Computed properties of TaW2Ti4V2 (C2/m)

This crystal was derived from TaW2Mo6 (C2/m) by replacing 66.7% of the Mo by Ti in an ordered pattern, then replacing Mo by V.

How was it computed?
The geometry is from r2SCAN (our DFT code, 500 eV cutoff) under symmetry constraints. Single-point runs followed with the hybrid HSE06 (our DFT code). Values from PBEsol (our DFT code) follow a separate relaxation.

Computing times, on virtual CPUs of a shared AMD EPYC server
Method | k-points | One run
r2SCAN (our DFT code) | 8×8×7 | 2.4 min on 1 CPU
r2SCAN (VASP) | 8×8×7 | not given
PBEsol (our DFT code) | 8×8×7 | 1.8 min on 1 CPU
r2SCAN (our DFT code, second run) | 8×8×7 | 1.8 min on 1 CPU
HSE06 (our DFT code) | 8×8×7 | 2.7 min on 12 CPUs
One run is the wall time to compute the 9-atom cell from scratch, at fixed geometry with those k-points, plus any analysis of its bands, orbitals and charges, which differs between methods.

HSE06 tends to make a metal's bands too wide and its moments too large, so a GGA is often nearer to measurement. The density of states is a broadened average over interpolated bands, and can be 20% or more from the value at the Fermi level itself.

Where are the atoms?
{"space_group": "C2/m (No. 12)", "abc_angstrom": [13.114, 4.469, 5.297], "angles": [90, 111.9, 90], "sites": [["V", "4i", 0.2146, 0, 0.0697], ["Ti", "4i", 0.3291, 0, 0.6599], ["Ti", "4i", 0.4342, 0, 0.2203], ["Ta", "2a", 0, 0, 0], ["W", "4i", 0.1077, 0, 0.5556]]}

What is known of its stability?
At 0 K, PBEsol finds no imaginary vibration at the zone centre. In r2SCAN it is unstable against its elements.

What does the calculation predict?
Property | Method and value
Formation energy (eV/atom) | r2SCAN gives 0.023, PBEsol gives 0.014
Volume per atom (Å³) | r2SCAN gives 16.00, PBEsol gives 15.57
Bulk modulus (GPa) | PBEsol gives 172
Density of states at E_F (states/eV per atom) | r2SCAN gives 1.22, HSE06 gives 0.87, PBEsol gives 1.37
Shear modulus (GPa) | PBEsol gives 61
Debye temperature from elasticity (K) | PBEsol gives 330

It has no band gap in r2SCAN, and the states at the Fermi level are mainly Ti d and V d. It has none in HSE06 either. The machine-learned potential MACE-MPA-0 disagrees on the shear modulus, giving 43 GPa.